Crystal record: SrTa2Sb2O11 (Cm)

This crystal was built from SrTa2V2O11 (Cm) by replacing V by Sb.

How was it computed?
HSE06: hybrid DFT (VASP), gave the structure
r2SCAN: meta-GGA DFT (VASP), relaxed for itself
PET-MAD-S 1.6: machine-learned potential, relaxed for itself

Computing times, on virtual CPUs of a shared Intel Xeon server
Method | k-points | One run
HSE06 (VASP) | 3×3×2 | 17 min on 16 CPUs
r2SCAN (VASP) | 6×6×3 | 4.2 min on 6 CPUs
rSCAN (VASP) | 6×6×3 | 5.3 min on 4 CPUs
mTASK (VASP) | 6×6×3 | 3.5 min on 4 CPUs
RS-DDH (VASP) | 3×3×2 | 9.9 min on 16 CPUs
HSE06+BSE (VASP) | 5×5×3 | 28 min on 16 CPUs
PET-MAD-S 1.6 | n/a | under 1 s on 1 CPU
One run is the wall time to compute the 16-atom cell from scratch, at fixed geometry with those k-points, plus any analysis of its bands, orbitals and charges, which differs between methods. One run of RS-DDH (VASP) leaves out the run for its permittivity. Semilocal runs correct the energies, forces and stresses of HSE06 (VASP) for a coarse k-mesh, and a single run's time leaves them out. The time of a method with +BSE in its name includes its semilocal bands and screening, but not the run whose gap it borrows.

Spin-orbit coupling is left out of the properties listed below, though the crystal holds Sb. The HSE06 k-mesh is coarse, which can put its gap about 0.1 eV off.

Where are the atoms?
data_SrTa2Sb2O11
_symmetry_space_group_name_H-M 'Cm'
_symmetry_Int_Tables_number 8
_cell_length_a 9.347
_cell_length_b 5.863
_cell_length_c 9.372
_cell_angle_alpha 90
_cell_angle_beta 105.12
_cell_angle_gamma 90
loop_
_atom_site_label
_atom_site_fract_x
_atom_site_fract_y
_atom_site_fract_z
O1 0.2785 0 0.3063
O2 0.2478 0 0.9971
O3 0.5481 0 0.0151
O4 0.7354 0 0.7927
O5 0.9346 0 0.4695
O6 0.1889 0.2548 0.5155
O7 0 0.2203 0.2266
O8 0.455 0.275 0.7408
Sb1 0.4012 0 0.1685
Sb2 0.5432 0 0.8135
Sr1 0.9892 0 0.9903
Ta1 0.1111 0 0.3891
Ta2 0.8165 0 0.5992

Sr has 8 O at 2.40 to 2.98 Å; Ta has 6 O at 1.84 to 2.14 Å.

What does the calculation predict?
Property | HSE06 | r2SCAN | PET-MAD-S 1.6
Band gap (eV) | 3.81 | 2.62 | n/a
Formation energy (eV/atom) | −2.220 | −2.367 | n/a
Volume per atom (Å³) | 15.49 | 15.48 | 15.39
Harmonic-mean electron mass (m_e) | n/a | 0.522 | n/a

In HSE06 the gap is nearly direct. Excitons were added by the Bethe-Salpeter equation (HSE06+BSE, in VASP), on r2SCAN bands moved rigidly to the gap of HSE06. In tests, such excitons' binding energies lay 10 to 90% above those of published calculations. The ions are held still. In a polar crystal their screening weakens the real binding, at times severalfold if it is well under 1 eV. The equation's k-mesh and limited bands can put its refractive index 5% off, or 10% near the absorption edge. HSE06's gap is often 1 to 3 eV too narrow in a wide-gap crystal, and about 1 eV in a thin film, which puts the excitons too low by as much, and an index up to 15% too high. In HSE06+BSE, the lowest direct exciton's binding energy is 0.72 eV, the lowest bright exciton's energy is 3.10 eV and the mean refractive index at 589 nm is 2.08. The binding energy counts from the smallest direct gap, and that exciton is bright.

What is known of its stability?
At 0 K, PET-MAD-S 1.6 finds a vibration that is very soft or unstable.